Relaxed structures: U2O2Te

One point defect at a time was put into U2O2Te: U vacancy; Te interstitial. The perfect cell has 25 atoms. In each cell the atoms and the lattice relaxed.

U2O2Te (I4/mmm), spin-polarized, relaxed in r2SCAN:
{"group": "I4/mmm", "cell": {"a": 4.007, "c": 12.721}, "sites": [["O", "4d", 0, 0.5, 0.25], ["Te", "2a", 0, 0, 0], ["U", "4e", 0, 0, 0.3475]]}

A neutral U vacancy in U2O2Te (I4/mmm), 25-atom cell, spin-polarized, relaxed in PBEsol:
{"group": "I4", "cell": {"a": 8.654, "c": 12.148}, "sites": [["O", "4b", 0, 0.5, 0.3453], ["O", "8c", 0.0943, 0.1989, 0.8497], ["O", "8c", 0.1082, 0.2128, 0.3572], ["Te", "2a", 0, 0, 0.5982], ["Te", "8c", 0.1013, 0.6936, 0.0989], ["U", "2a", 0, 0, 0.9524], ["U", "8c", 0.0974, 0.7033, 0.4462], ["U", "8c", 0.1048, 0.6999, 0.7504]]}

A neutral Te interstitial in U2O2Te (I4/mmm), 25-atom cell, spin-polarized, relaxed in PBEsol:
26
Lattice="-5.8231 -3.0834 -7.0155 1.9046 -5.0707 5.6983 -5.8103 -1.0503 6.3478" pbc="T T T"
O -5.764 -4.56 -3.968
O -3.837 -2.49 -3.813
U -5.781 -2.653 -2.618
Te -7.67 -4.51 -1.152
Te -3.763 -6.63 -0.74
Te -3.868 -3.068 -0.129
U -9.712 -5.42 1.097
U -5.803 -5.391 1.156
U -1.929 -5.282 1.25
O -5.814 -7.569 1.906
U -1.921 -1.312 1.883
O -7.797 -5.613 2.301
O -3.841 -5.528 2.449
O -5.849 -3.568 2.537
O -1.894 -3.484 2.685
U -7.77 -7.784 3.102
O -3.877 -1.527 3.08
U -7.762 -3.814 3.735
U -3.887 -3.705 3.829
U 0.021 -3.677 3.889
Te -5.822 -6.029 5.114
Te -5.928 -2.468 5.726
Te -2.021 -4.584 6.139
U -3.909 -6.443 7.603
O -5.853 -6.607 8.798
O -3.927 -4.536 8.953
